Relaxed structures: MnAlGe

The outermost plane of Mn on both faces of a (100) film of MnAlGe was replaced by Na, Cr or Fe. The film has 15 atoms in its cell. They relaxed, at the in-plane lattice that an earlier step gave it.

A (100) film of MnAlGe, about 10 Å thick, spin-polarized, relaxed in PBE (GPAW):
15
Lattice="3.8914 0 0 0 5.9218 0 0 0 20.7941" pbc="T T F"
Ge 1.946 4.404 6.328
Al 1.946 1.734 6.4
Mn 0 5.901 6.584
Ge 0 1.636 8.424
Al 0 4.143 8.378
Mn 1.946 5.905 8.531
Al 1.946 1.736 10.397
Ge 1.946 4.241 10.397
Mn 0 5.886 10.397
Mn 1.946 5.905 12.263
Ge 0 1.636 12.37
Al 0 4.143 12.416
Mn 0 5.901 14.21
Al 1.946 1.734 14.394
Ge 1.946 4.404 14.466

A (100) film of MnAlGe, about 10 Å thick, with Na for the outermost Mn, spin-polarized, relaxed in PBE (GPAW):
15
Lattice="3.8914 0 0 0 5.9218 0 0 0 21.121" pbc="T T F"
Na 0 0.154 5.126
Ge 1.946 4.455 6.561
Al 1.946 1.899 6.929
Al 0 4.131 8.36
Ge 0 1.468 8.595
Mn 1.946 5.829 8.732
Al 1.946 1.67 10.56
Ge 1.946 4.149 10.56
Mn 0 5.774 10.56
Mn 1.946 5.829 12.389
Ge 0 1.468 12.526
Al 0 4.131 12.761
Al 1.946 1.899 14.192
Ge 1.946 4.455 14.56
Na 0 0.154 15.995

A (100) film of MnAlGe, about 10 Å thick, with Cr for the outermost Mn, spin-polarized, relaxed in PBE (GPAW):
15
Lattice="3.8914 0 0 0 5.9218 0 0 0 21.121" pbc="T T F"
Ge 1.946 4.374 6.536
Al 1.946 1.792 6.687
Cr 0 5.921 6.655
Al 0 4.138 8.523
Ge 0 1.618 8.604
Mn 1.946 5.892 8.691
Al 1.946 1.73 10.56
Ge 1.946 4.236 10.56
Mn 0 5.877 10.56
Mn 1.946 5.892 12.43
Ge 0 1.618 12.517
Al 0 4.138 12.598
Al 1.946 1.792 14.434
Cr 0 5.921 14.466
Ge 1.946 4.374 14.585

A (100) film of MnAlGe, about 10 Å thick, with Fe for the outermost Mn, spin-polarized, relaxed in PBE (GPAW):
15
Lattice="3.8914 0 0 0 5.9218 0 0 0 21.121" pbc="T T F"
Ge 1.946 4.414 6.486
Al 1.946 1.732 6.594
Fe 0 5.908 6.871
Al 0 4.134 8.534
Ge 0 1.645 8.616
Mn 1.946 5.899 8.672
Al 1.946 1.726 10.56
Ge 1.946 4.239 10.56
Mn 0 5.882 10.56
Mn 1.946 5.899 12.449
Ge 0 1.645 12.505
Al 0 4.134 12.587
Fe 0 5.908 14.25
Al 1.946 1.732 14.527
Ge 1.946 4.414 14.635
